Relaxed structures: BaSrHf2O6

In BaSrHf2O6, every Hf atom was replaced by Ti, Zr or Nb. Each began in the structure of BaSrHf2O6, and the atoms and the lattice relaxed within its symmetry.

BaSrTi2O6 (Cmmm), held on the lattice of BaSrHf2O6, relaxed in PBE:
{"group": "Cmmm", "cell": {"a": 8.299, "b": 8.345, "c": 4.192}, "sites": [["Ba", "2a", 0, 0, 0], ["O", "4e", 0.25, 0.25, 0], ["O", "4h", 0.2469, 0.5, 0.5], ["O", "4j", 0, 0.252, 0.5], ["Sr", "2b", 0, 0.5, 0], ["Ti", "4f", 0.25, 0.25, 0.5]]}
